Relaxed structures: CsMgZn3As3

In CsMgZn3As3, a fraction x of the As atoms was replaced by P. Every composition used one cell of 16 atoms with 6 of these sites, and the atoms and the lattice relaxed.

Cs2Mg2Zn6As5P (Fmm2), relaxed in PBEsol (VASP):
{"group": "Fmm2", "cell": {"a": 8.299, "b": 8.464, "c": 20.967}, "sites": [["As", "4a", 0, 0, 0.2454], ["As", "8b", 0.25, 0.25, 0.1063], ["As", "8b", 0.25, 0.25, 0.3916], ["Cs", "4a", 0, 0, 0.4992], ["Cs", "4a", 0, 0, 0], ["Mg", "8d", 0.2448, 0, 0.8223], ["P", "4a", 0, 0, 0.7451], ["Zn", "8c", 0, 0.2436, 0.6711], ["Zn", "8c", 0, 0.2484, 0.3257], ["Zn", "8d", 0.2466, 0, 0.6709]]}

Cs2Mg2Zn6As3P3 (C2), relaxed in PBEsol (VASP):
{"group": "C2", "cell": {"a": 8.222, "b": 20.834, "c": 5.87, "beta": 134.35}, "sites": [["As", "2a", 0, 0.7546, 0], ["As", "2b", 0, 0.6067, 0.5], ["As", "2b", 0, 0.8948, 0.5], ["Cs", "2a", 0, 0.5006, 0], ["Cs", "2a", 0, 0.9998, 0], ["Mg", "4c", 0.2447, 0.1769, 0.9992], ["P", "2a", 0, 0.2549, 0], ["P", "2b", 0, 0.1124, 0.5], ["P", "2b", 0, 0.3904, 0.5], ["Zn", "4c", 0.2417, 0.33, 0.4898], ["Zn", "4c", 0.2429, 0.3299, 0.9933], ["Zn", "4c", 0.248, 0.1733, 0.5021]]}

Cs2Mg2Zn6AsP5 (Fmm2), relaxed in PBEsol (VASP):
{"group": "Fmm2", "cell": {"a": 8.142, "b": 8.324, "c": 20.674}, "sites": [["As", "4a", 0, 0, 0.2455], ["Cs", "4a", 0, 0, 0.0003], ["Cs", "4a", 0, 0, 0.4993], ["Mg", "8d", 0.2447, 0, 0.8239], ["P", "4a", 0, 0, 0.7449], ["P", "8b", 0.25, 0.25, 0.1083], ["P", "8b", 0.25, 0.25, 0.3896], ["Zn", "8c", 0, 0.245, 0.6688], ["Zn", "8c", 0, 0.2484, 0.328], ["Zn", "8d", 0.2468, 0, 0.6691]]}

CsMgZn3P3 (Pmm2), relaxed in PBEsol (VASP):
{"group": "Pmm2", "cell": {"a": 4.049, "b": 4.143, "c": 10.269}, "sites": [["Cs", "1a", 0, 0, 0.0006], ["Mg", "1c", 0.5, 0, 0.3546], ["P", "1a", 0, 0, 0.5094], ["P", "1d", 0.5, 0.5, 0.2224], ["P", "1d", 0.5, 0.5, 0.7819], ["Zn", "1b", 0, 0.5, 0.3476], ["Zn", "1b", 0, 0.5, 0.6591], ["Zn", "1c", 0.5, 0, 0.6591]]}
